Crystal record: V3S3SeTe2 (Cm)

This crystal was modelled from Mo3S3SeTe2 (Cm; itself made from MoS2 by substitution) by replacing Mo by V.

We optimised the atoms and lattice with plane-wave r2SCAN+D3(BJ) in our DFT code, keeping the symmetry. We then ran the hybrid HSE06+D3(BJ) (our DFT code) on the result. For comparison we relaxed it with rVV10 (our DFT code).

Computing times, on virtual CPUs of a shared AMD EPYC server
Method | k-points | One run
r2SCAN+D3(BJ) (our DFT code) | 6×6×5 | 2.4 min on 2 CPUs
r2SCAN+D3(BJ) (VASP) | 6×6×5 | not given
rVV10 (our DFT code) | 6×6×5 | 2.7 min on 1 CPU
r2SCAN (our DFT code) | 6×6×5 | 3.4 min on 2 CPUs
TASK (VASP) | 6×6×5 | not given
HISS (our DFT code) | 4×4×3 | 4.8 min on 2 CPUs
HSE06+D3(BJ) (our DFT code) | 6×6×5 | 5.7 min on 8 CPUs
PBEsol+DMFT (w2dynamics) | 8×8×6 | not given
One run is the wall time to compute the 9-atom cell from scratch, at fixed geometry with those k-points, plus any analysis of its bands, orbitals and charges, which differs between methods. DMFT's k-points and times are for primitive cells, which can have fewer atoms, and one run covers its bands and all the iterations of its loop.

Spin-orbit coupling is left out of the properties listed below, though the crystal holds Te. The formation energy's elemental references include the S8 molecule. Bulk V3S3SeTe2 was computed with parallel spins. At its relaxed geometry under rVV10, the lower of two antiparallel starts ends within 15 meV per magnetic atom, so the true order is left open. That test may not hold for r2SCAN+D3(BJ), which finds much larger moments. A review of the runs doubts the band gap from HISS (our DFT code), as the k-points may have missed a band edge, or a crossing of bands.

Monoclinic, Cm (No. 8), with a = 5.757 Å, b = 9.952 Å, c = 6.744 Å, β = 104.0°
S 4b (0.063, 0.334, 0.218), 2a (0.944, 0, 0.800)
Se 2a (0.072, 0, 0.265)
V 4b (0.169, 0.164, 0.016), 2a (0.675, 0, 0.012)
Te 4b (0.422, 0.168, 0.725)

Property | Method and value
Band gap (eV) | r2SCAN+D3(BJ) gives 0.08, HSE06+D3(BJ) gives 0.46, rVV10 gives 0.00
Formation energy (eV/atom) | r2SCAN+D3(BJ) gives −0.825, rVV10 gives −0.684
Spin moment per atom (μB) | r2SCAN+D3(BJ) gives 0.33, HSE06+D3(BJ) gives 0.33, rVV10 gives 0.28
Volume per atom (Å³) | r2SCAN+D3(BJ) gives 20.83, rVV10 gives 21.38

The r2SCAN+D3(BJ) gap is so narrow that the bands may be crossed or inverted. LDA in the program GPAW disagrees on the spin moment per atom, giving 0.00 μB. The hybrid HISS in our DFT code disagrees on the band gap, giving 0.81 eV. Dynamical mean-field theory (PBEsol+DMFT in w2dynamics; U = 4.9 eV and J = 0.64 eV on V d; a static U of 3 eV on S p and 3 eV on Se p and 2 eV on Te p) describes the paramagnet at 600 K. Such results depend on U and J, and some true Mott insulators stay metals. The paramagnet is a metal whose quasiparticles are damped, so its mass enhancement is rough. It has a mass enhancement of 1.6 and no large unscreened d moment.